Computed properties of C6H6IAs (P21/m)

This crystal was modelled from C6H6BrN (P21/m) by replacing Br by I, then replacing N by As.

How was it computed?
We optimised the atoms and lattice with plane-wave HSE06+D3 in VASP, keeping the symmetry. For comparison we relaxed it with r2SCAN+D3(BJ) (our DFT code).

Computing times, on virtual CPUs of a shared Intel Xeon server
Method | k-points | One run
HSE06+D3 (VASP) | 3×3×3 | not given
r2SCAN+D3(BJ) (our DFT code) | 4×3×3 | 1.9 min on 1 CPU
SCAN (VASP) | 4×3×3 | not given
r2SCAN-L (VASP) | 4×3×3 | not given
HISS (our DFT code) | 3×3×3 | 1.9 min on 2 CPUs
One run is the wall time to compute the 28-atom cell from scratch, at fixed geometry with those k-points, plus any analysis of its bands, orbitals and charges, which differs between methods. Semilocal runs correct the energies, forces and stresses of HSE06+D3 (VASP) and HISS (our DFT code) for a coarse k-mesh, and a single run's time leaves them out.

An atom moved by 1.5 Å as the cell relaxed, so its bonds may not be those that it was built with. The cell's proportions changed by 40% as it relaxed. Spin-orbit coupling is left out of the properties listed below, though the crystal holds I. The formation energy's elemental references include diamond-cubic C and the I2 molecule. HSE06+D3 (VASP): In tests on layered crystals, this functional mostly had a layer's own lattice within 1%, but put the layers 2 to 3% too far apart. The HSE06+D3 k-mesh is coarse, which can put its gap about 0.05 eV off.

Where are the atoms?
The crystal is monoclinic, P21/m (No. 11), with a = 7.394 Å, b = 7.100 Å, c = 7.722 Å, β = 93.9°. Its sites are H 2e (0.078, 3/4, 0.632), 2e (0.697, 1/4, 0.135), 2e (0.244, 1/4, 0.446), 2e (0.197, 1/4, 0.151), 4f (0.361, 0.126, 0.040); C 2e (0.255, 3/4, 0.425), 2e (0.782, 1/4, 0.402), 2e (0.650, 1/4, 0.265), 2e (0.463, 1/4, 0.282), 2e (0.390, 1/4, 0.442), 2e (0.338, 1/4, 0.120); As 2e (0.515, 1/4, 0.656); I 2e (0.038, 3/4, 0.236).

What does the calculation predict?
Property | Method and value
Band gap (eV) | HSE06+D3 gives 3.29, r2SCAN+D3(BJ) gives 2.55
Formation energy (eV/atom) | r2SCAN+D3(BJ) gives 0.040
Volume per atom (Å³) | HSE06+D3 gives 14.44, r2SCAN+D3(BJ) gives 13.67
Harmonic-mean electron mass (m_e) | r2SCAN+D3(BJ) gives 1.278

In HSE06+D3 the gap is indirect; the valence edge is mainly C p and I p.

What is known of its stability?
At 0 K, rVV10 in our DFT code finds a vibration that is very soft or unstable. In r2SCAN+D3(BJ) it is unstable against its elements.